Relaxed structures: Pb2SnZnS4

Hydrostatic pressure was applied to Pb2SnZnS4. The atoms and the lattice relaxed at each pressure.

Pb2SnZnS4 (Pm), relaxed in PBEsol (VASP):
{"group": "Pm", "cell": {"a": 6.946, "b": 3.793, "c": 8.553, "beta": 107.18}, "sites": [["Pb", "1a", 0.3506, 0, 0.2067], ["Pb", "1b", 0.0317, 0.5, 0.6748], ["S", "1a", 0.1717, 0, 0.5156], ["S", "1a", 0.8823, 0, 0.0563], ["S", "1b", 0.3598, 0.5, 0.9723], ["S", "1b", 0.681, 0.5, 0.379], ["Sn", "1b", 0.6724, 0.5, 0.8742], ["Zn", "1a", 0.8504, 0, 0.3211]]}

Pb2SnZnS4 (Pm), at 2 GPa, relaxed in HSE06 (VASP):
{"group": "Pm", "cell": {"a": 6.988, "b": 3.754, "c": 8.417, "beta": 107.54}, "sites": [["Pb", "1a", 0.3535, 0, 0.2131], ["Pb", "1b", 0.0329, 0.5, 0.6825], ["S", "1a", 0.1733, 0, 0.5223], ["S", "1a", 0.8771, 0, 0.0458], ["S", "1b", 0.3645, 0.5, 0.9748], ["S", "1b", 0.6827, 0.5, 0.3803], ["Sn", "1b", 0.6619, 0.5, 0.863], ["Zn", "1a", 0.8541, 0, 0.3182]]}

Pb2SnZnS4 (Pm), at 2 GPa, relaxed in PBEsol (VASP):
{"group": "Pm", "cell": {"a": 6.895, "b": 3.711, "c": 8.233, "beta": 107.4}, "sites": [["Pb", "1a", 0.3511, 0, 0.2199], ["Pb", "1b", 0.0324, 0.5, 0.6893], ["S", "1a", 0.1766, 0, 0.5226], ["S", "1a", 0.8814, 0, 0.0409], ["S", "1b", 0.3644, 0.5, 0.9768], ["S", "1b", 0.6831, 0.5, 0.3823], ["Sn", "1b", 0.6572, 0.5, 0.8526], ["Zn", "1a", 0.8539, 0, 0.3156]]}

Pb2SnZnS4 (Pm), at 2 GPa, relaxed in r2SCAN (VASP):
{"group": "Pm", "cell": {"a": 6.963, "b": 3.748, "c": 8.404, "beta": 107.34}, "sites": [["Pb", "1a", 0.3524, 0, 0.2148], ["Pb", "1b", 0.0328, 0.5, 0.6837], ["S", "1a", 0.174, 0, 0.5205], ["S", "1a", 0.8776, 0, 0.0466], ["S", "1b", 0.3634, 0.5, 0.9742], ["S", "1b", 0.6838, 0.5, 0.3802], ["Sn", "1b", 0.6618, 0.5, 0.8617], ["Zn", "1a", 0.8541, 0, 0.3183]]}

Pb2SnZnS4 (Pm), at 4 GPa, relaxed in HSE06 (VASP):
{"group": "Pm", "cell": {"a": 6.922, "b": 3.687, "c": 8.203, "beta": 107.73}, "sites": [["Pb", "1a", 0.3527, 0, 0.2216], ["Pb", "1b", 0.0333, 0.5, 0.6922], ["S", "1a", 0.1778, 0, 0.5273], ["S", "1a", 0.8771, 0, 0.0362], ["S", "1b", 0.3674, 0.5, 0.9773], ["S", "1b", 0.6833, 0.5, 0.3826], ["Sn", "1b", 0.6519, 0.5, 0.8481], ["Zn", "1a", 0.8564, 0, 0.3147]]}

Pb2SnZnS4 (Pm), at 4 GPa, relaxed in PBEsol (VASP):
{"group": "Pm", "cell": {"a": 6.832, "b": 3.643, "c": 8.066, "beta": 107.91}, "sites": [["Pb", "1a", 0.3495, 0, 0.227], ["Pb", "1b", 0.0316, 0.5, 0.6982], ["S", "1a", 0.1822, 0, 0.5295], ["S", "1a", 0.8803, 0, 0.0319], ["S", "1b", 0.3689, 0.5, 0.9806], ["S", "1b", 0.685, 0.5, 0.3838], ["Sn", "1b", 0.6451, 0.5, 0.8372], ["Zn", "1a", 0.8573, 0, 0.3118]]}

Pb2SnZnS4 (Pm), at 4 GPa, relaxed in r2SCAN (VASP):
{"group": "Pm", "cell": {"a": 6.9, "b": 3.683, "c": 8.216, "beta": 107.55}, "sites": [["Pb", "1a", 0.3512, 0, 0.222], ["Pb", "1b", 0.0329, 0.5, 0.692], ["S", "1a", 0.178, 0, 0.5248], ["S", "1a", 0.8782, 0, 0.0386], ["S", "1b", 0.3667, 0.5, 0.9766], ["S", "1b", 0.6842, 0.5, 0.3825], ["Sn", "1b", 0.6533, 0.5, 0.8486], ["Zn", "1a", 0.8555, 0, 0.3149]]}

Pb2SnZnS4 (Pm), at 8 GPa, relaxed in HSE06 (VASP):
{"group": "Pm", "cell": {"a": 6.793, "b": 3.578, "c": 7.978, "beta": 108.4}, "sites": [["Pb", "1a", 0.3482, 0, 0.2296], ["Pb", "1b", 0.0327, 0.5, 0.7039], ["S", "1a", 0.1866, 0, 0.5358], ["S", "1a", 0.8774, 0, 0.0259], ["S", "1b", 0.3742, 0.5, 0.9817], ["S", "1b", 0.684, 0.5, 0.3859], ["Sn", "1b", 0.6372, 0.5, 0.8272], ["Zn", "1a", 0.8598, 0, 0.31]]}

Pb2SnZnS4 (Pm), at 8 GPa, relaxed in PBEsol (VASP):
{"group": "Pm", "cell": {"a": 6.71, "b": 3.533, "c": 7.863, "beta": 108.96}, "sites": [["Pb", "1a", 0.3428, 0, 0.2336], ["Pb", "1b", 0.0319, 0.5, 0.7127], ["S", "1a", 0.1924, 0, 0.5404], ["S", "1a", 0.8783, 0, 0.0211], ["S", "1b", 0.3815, 0.5, 0.9871], ["S", "1b", 0.6871, 0.5, 0.3875], ["Sn", "1b", 0.6253, 0.5, 0.8108], ["Zn", "1a", 0.8608, 0, 0.3067]]}

Pb2SnZnS4 (Pm), at 8 GPa, relaxed in r2SCAN (VASP):
{"group": "Pm", "cell": {"a": 6.78, "b": 3.58, "c": 7.999, "beta": 108.21}, "sites": [["Pb", "1a", 0.3476, 0, 0.2301], ["Pb", "1b", 0.031, 0.5, 0.7029], ["S", "1a", 0.1863, 0, 0.5335], ["S", "1a", 0.8779, 0, 0.0285], ["S", "1b", 0.3724, 0.5, 0.9809], ["S", "1b", 0.6859, 0.5, 0.3846], ["Sn", "1b", 0.6385, 0.5, 0.8291], ["Zn", "1a", 0.8603, 0, 0.3104]]}
